Relaxed structures: BaMoO3

In BaMoO3, one Mo atom in 8 was replaced by Mn, Ag or Cd. All runs used one cell of 40 atoms, in which the atoms and the lattice relaxed.

Mn substituting for Mo in BaMoO3 (Pm-3m), 1 in 8, spin-polarized, relaxed in r2SCAN:
{"group": "Pm-3m", "cell": {"a": 8.116}, "sites": [["Ba", "8g", 0.2481, 0.2481, 0.2481], ["Mn", "1a", 0, 0, 0], ["Mo", "1b", 0.5, 0.5, 0.5], ["Mo", "3c", 0, 0.5, 0.5], ["Mo", "3d", 0, 0, 0.5], ["O", "6e", 0, 0, 0.263], ["O", "6f", 0.251, 0.5, 0.5], ["O", "12h", 0, 0.2476, 0.5]]}

Mn substituting for Mo in BaMoO3 (Pm-3m), 1 in 8, spin-polarized, relaxed in PBEsol (doubtful):
{"group": "Pm-3m", "cell": {"a": 8.01}, "sites": [["Ba", "8g", 0.2467, 0.2467, 0.2467], ["Mn", "1a", 0, 0, 0], ["Mo", "1b", 0.5, 0.5, 0.5], ["Mo", "3c", 0, 0.5, 0.5], ["Mo", "3d", 0, 0, 0.5], ["O", "6e", 0, 0, 0.2532], ["O", "6f", 0.2497, 0.5, 0.5], ["O", "12h", 0, 0.2486, 0.5]]}

Mn substituting for Mo in BaMoO3 (Pm-3m), 1 in 8, spin-polarized, relaxed in r2SCAN+rVV10:
{"group": "Pm-3m", "cell": {"a": 8.085}, "sites": [["Ba", "8g", 0.248, 0.248, 0.248], ["Mn", "1a", 0, 0, 0], ["Mo", "1b", 0.5, 0.5, 0.5], ["Mo", "3c", 0, 0.5, 0.5], ["Mo", "3d", 0, 0, 0.5], ["O", "6e", 0, 0, 0.2613], ["O", "6f", 0.2502, 0.5, 0.5], ["O", "12h", 0, 0.2476, 0.5]]}

Ag substituting for Mo in BaMoO3 (Pm-3m), 1 in 8, relaxed in r2SCAN:
{"group": "Pm-3m", "cell": {"a": 8.162}, "sites": [["Ag", "1a", 0, 0, 0], ["Ba", "8g", 0.2472, 0.2472, 0.2472], ["Mo", "1b", 0.5, 0.5, 0.5], ["Mo", "3c", 0, 0.5, 0.5], ["Mo", "3d", 0, 0, 0.5], ["O", "6e", 0, 0, 0.2738], ["O", "6f", 0.2501, 0.5, 0.5], ["O", "12h", 0, 0.2523, 0.5]]}

Ag substituting for Mo in BaMoO3 (Pm-3m), 1 in 8, relaxed in PBEsol:
{"group": "Pm-3m", "cell": {"a": 8.096}, "sites": [["Ag", "1a", 0, 0, 0], ["Ba", "8g", 0.2469, 0.2469, 0.2469], ["Mo", "1b", 0.5, 0.5, 0.5], ["Mo", "3c", 0, 0.5, 0.5], ["Mo", "3d", 0, 0, 0.5], ["O", "6e", 0, 0, 0.2714], ["O", "6f", 0.2501, 0.5, 0.5], ["O", "12h", 0, 0.2511, 0.5]]}

Ag substituting for Mo in BaMoO3 (Pm-3m), 1 in 8, relaxed in r2SCAN+rVV10:
{"group": "Pm-3m", "cell": {"a": 8.136}, "sites": [["Ag", "1a", 0, 0, 0], ["Ba", "8g", 0.2471, 0.2471, 0.2471], ["Mo", "1b", 0.5, 0.5, 0.5], ["Mo", "3c", 0, 0.5, 0.5], ["Mo", "3d", 0, 0, 0.5], ["O", "6e", 0, 0, 0.2732], ["O", "6f", 0.25, 0.5, 0.5], ["O", "12h", 0, 0.2521, 0.5]]}

Ag substituting for Mo in BaMoO3 (Pm-3m), 1 in 8, relaxed in HSE06:
{"group": "Pm-3m", "cell": {"a": 8.13}, "sites": [["Ag", "1a", 0, 0, 0], ["Ba", "8g", 0.2477, 0.2477, 0.2477], ["Mo", "1b", 0.5, 0.5, 0.5], ["Mo", "3c", 0, 0.5, 0.5], ["Mo", "3d", 0, 0, 0.5], ["O", "6e", 0, 0, 0.2757], ["O", "6f", 0.2494, 0.5, 0.5], ["O", "12h", 0, 0.2539, 0.5]]}

Cd substituting for Mo in BaMoO3 (Pm-3m), 1 in 8, relaxed in r2SCAN:
{"group": "Pm-3m", "cell": {"a": 8.14}, "sites": [["Ba", "8g", 0.2486, 0.2486, 0.2486], ["Cd", "1a", 0, 0, 0], ["Mo", "1b", 0.5, 0.5, 0.5], ["Mo", "3c", 0, 0.5, 0.5], ["Mo", "3d", 0, 0, 0.5], ["O", "6e", 0, 0, 0.2673], ["O", "6f", 0.2495, 0.5, 0.5], ["O", "12h", 0, 0.2494, 0.5]]}

Cd substituting for Mo in BaMoO3 (Pm-3m), 1 in 8, relaxed in PBEsol:
{"group": "Pm-3m", "cell": {"a": 8.082}, "sites": [["Ba", "8g", 0.2483, 0.2483, 0.2483], ["Cd", "1a", 0, 0, 0], ["Mo", "1b", 0.5, 0.5, 0.5], ["Mo", "3c", 0, 0.5, 0.5], ["Mo", "3d", 0, 0, 0.5], ["O", "6e", 0, 0, 0.2662], ["O", "6f", 0.2498, 0.5, 0.5], ["O", "12h", 0, 0.2494, 0.5]]}

Cd substituting for Mo in BaMoO3 (Pm-3m), 1 in 8, relaxed in r2SCAN+rVV10:
{"group": "Pm-3m", "cell": {"a": 8.114}, "sites": [["Ba", "8g", 0.2484, 0.2484, 0.2484], ["Cd", "1a", 0, 0, 0], ["Mo", "1b", 0.5, 0.5, 0.5], ["Mo", "3c", 0, 0.5, 0.5], ["Mo", "3d", 0, 0, 0.5], ["O", "6e", 0, 0, 0.2668], ["O", "6f", 0.2496, 0.5, 0.5], ["O", "12h", 0, 0.2494, 0.5]]}

Cd substituting for Mo in BaMoO3 (Pm-3m), 1 in 8, relaxed in HSE06:
{"group": "Pm-3m", "cell": {"a": 8.1}, "sites": [["Ba", "8g", 0.2489, 0.2489, 0.2489], ["Cd", "1a", 0, 0, 0], ["Mo", "1b", 0.5, 0.5, 0.5], ["Mo", "3c", 0, 0.5, 0.5], ["Mo", "3d", 0, 0, 0.5], ["O", "6e", 0, 0, 0.2685], ["O", "6f", 0.2486, 0.5, 0.5], ["O", "12h", 0, 0.2491, 0.5]]}
